Crystal record: Ti2Si3 (P63/mmc)

Ti2Si3 was built from Ni2Si3 (P63/mmc) by replacing Ni by Ti.

Structure relaxed by r2SCAN in our DFT code. Relaxed separately: the hybrid HSE06 (our DFT code) and PBEsol (our DFT code).

Computing times, on virtual CPUs of a shared AMD EPYC server
Method | k-points | One run
r2SCAN (our DFT code) | 11×11×3 | 43 s on 1 CPU
PBEsol (our DFT code) | 11×11×3 | 22 s on 1 CPU
r2SCAN+rVV10 (our DFT code) | 11×11×3 | 32 s on 1 CPU
OFR2 (VASP) | 11×11×3 | not given
HSE06 (our DFT code) | 10×10×3 | 56 s on 6 CPUs
PBEsol+DMFT (w2dynamics) | 10×10×2 | not given
One run is the wall time to compute the 10-atom cell from scratch, at fixed geometry with those k-points, plus any analysis of its bands, orbitals and charges, which differs between methods. DMFT's k-points and times are for primitive cells, which can have fewer atoms, and one run covers its bands and all the iterations of its loop.

The cell's proportions changed by 42% as it relaxed. The resistivity is only the part that phonons cause in a perfect, ordered crystal, by the Boltzmann equation with harmonic phonons and no thermal expansion. In tests, half of 74 compounds measured 1.1 to 2 times r2SCAN's value, or 1.2 to 2.1 times PBEsol's, in part from their defects. A quarter measured more, carbides often several times as much, and a few about a third less than was computed. The mean over directions is the inverse of the mean conductivity, and is near a polycrystal's value. HSE06 tends to make a metal's bands too wide and its moments too large, so a GGA is often nearer to measurement.

The crystal is hexagonal (P63/mmc). Its primitive cell in extended XYZ format, in Å:
10
Lattice="3.5936 0 0 -1.7968 3.1121 0 0 0 14.8104" pbc="T T T"
Si 0 0 3.703
Si 0 0 11.108
Si 0 2.075 7.976
Si 1.797 1.037 6.835
Si 1.797 1.037 0.57
Si 0 2.075 14.24
Ti 0 2.075 2.18
Ti 1.797 1.037 12.63
Ti 1.797 1.037 9.585
Ti 0 2.075 5.225

At 0 K, r2SCAN finds no imaginary vibration in a supercell of 320 atoms.

Property | r2SCAN | HSE06 | PBEsol
Formation energy (eV/atom) | −0.401 | −0.409 | −0.442
Volume per atom (Å³) | 16.56 | 16.30 | 16.06
Resistivity from phonons at 300 K (mean over directions), in μΩ cm | 58.6 | n/a | 50.8
Bulk modulus (GPa) | n/a | n/a | 120

It has no band gap in r2SCAN, and the states at the Fermi level are mainly Ti d. It has none in HSE06 either. Dynamical mean-field theory (PBEsol+DMFT in w2dynamics; U = 3.7 eV and J = 0.57 eV on Ti d) describes the paramagnet at 600 K. Such results depend on U and J. The paramagnet is a Fermi liquid. It has a mass enhancement of 1.1 and no large unscreened d moment.